Relaxed structures: GeS

In GeS, a fraction x of the S atoms was replaced by Se. Every composition used one cell of 16 atoms with 8 of these sites, and the atoms and the lattice relaxed.

GeS (P3m1), relaxed in r2SCAN+rVV10 (VASP):
{"group": "P3m1", "cell": {"a": 3.465, "c": 4.531}, "sites": [["Ge", "1a", 0, 0, 0.9886], ["S", "1b", "1/3", "2/3", 0.2862]]}

GeS (P3m1), relaxed in rev-vdW-DF2 (VASP):
{"group": "P3m1", "cell": {"a": 3.515, "c": 4.369}, "sites": [["Ge", "1b", "1/3", "2/3", 0.019], ["S", "1c", "2/3", "1/3", 0.7062]]}

Ge4SeS3 (Cm), relaxed in r2SCAN+rVV10 (VASP):
{"group": "Cm", "cell": {"a": 9.091, "b": 7.026, "c": 7.591, "beta": 126.72}, "sites": [["Ge", "2a", 0.4901, 0.5, 0.494], ["Ge", "2a", 0.4931, 0, 0.498], ["Ge", "4b", 0.2455, 0.2526, 0.0043], ["S", "2a", 0.3053, 0.5, 0.834], ["S", "4b", 0.0581, 0.2489, 0.3333], ["Se", "2a", 0.3207, 0, 0.8321]]}

Ge4SeS3 (Cm), relaxed in rev-vdW-DF2 (VASP):
{"group": "Cm", "cell": {"a": 8.744, "b": 7.135, "c": 7.564, "beta": 125.23}, "sites": [["Ge", "2a", 0.009, 0, 0.5012], ["Ge", "2a", 0.0165, 0.5, 0.5082], ["Ge", "4b", 0.2582, 0.2551, 0.995], ["S", "2a", 0.1887, 0.5, 0.1659], ["S", "4b", 0.4376, 0.2483, 0.6664], ["Se", "2a", 0.178, 0, 0.1685]]}

Ge8Se5S3 (Cm), relaxed in rev-vdW-DF2 (VASP):
{"group": "Cm", "cell": {"a": 12.613, "b": 7.293, "c": 8.713, "beta": 90.15}, "sites": [["Ge", "2a", 0.0029, 0.5, 0.9858], ["Ge", "2a", 0.4958, 0.5, 0.4904], ["Ge", "2a", 0.4965, 0, 0.4895], ["Ge", "2a", 0.4991, 0.5, 0.9845], ["Ge", "4b", 0.249, 0.2552, 0.9872], ["Ge", "4b", 0.2533, 0.2516, 0.4874], ["S", "2a", 0.1663, 0.5, 0.1403], ["S", "4b", 0.4158, 0.249, 0.6427], ["Se", "2a", 0.1659, 0, 0.1534], ["Se", "2a", 0.1669, 0.5, 0.6565], ["Se", "2a", 0.1679, 0, 0.6541], ["Se", "4b", 0.418, 0.2503, 0.155]]}

Ge4Se3S (Cm), relaxed in r2SCAN+rVV10 (VASP):
{"group": "Cm", "cell": {"a": 9.103, "b": 7.218, "c": 7.729, "beta": 126.02}, "sites": [["Ge", "2a", 0.0038, 0, 0.9925], ["Ge", "2a", 0.0092, 0.5, 0.9986], ["Ge", "4b", 0.2607, 0.2544, 0.5042], ["S", "2a", 0.1958, 0.5, 0.6657], ["Se", "2a", 0.1837, 0, 0.6673], ["Se", "4b", 0.435, 0.2488, 0.1671]]}

Ge4Se3S (Cm), relaxed in rev-vdW-DF2 (VASP):
{"group": "Cm", "cell": {"a": 8.704, "b": 7.336, "c": 7.696, "beta": 124.36}, "sites": [["Ge", "2a", 0.0084, 0, 0.9926], ["Ge", "2a", 0.0136, 0.5, 0.998], ["Ge", "4b", 0.2654, 0.2543, 0.5044], ["S", "2a", 0.1922, 0.5, 0.6655], ["Se", "2a", 0.1782, 0, 0.6673], ["Se", "4b", 0.4303, 0.2484, 0.1673]]}

GeSe (P3m1), relaxed in r2SCAN+rVV10 (VASP):
{"group": "P3m1", "cell": {"a": 3.657, "c": 4.547}, "sites": [["Ge", "1a", 0, 0, 0.0196], ["Se", "1c", "2/3", "1/3", 0.7056]]}

GeSe (P3m1), relaxed in rev-vdW-DF2 (VASP):
{"group": "P3m1", "cell": {"a": 3.714, "c": 4.348}, "sites": [["Ge", "1a", 0, 0, 0.0292], ["Se", "1b", "1/3", "2/3", 0.696]]}
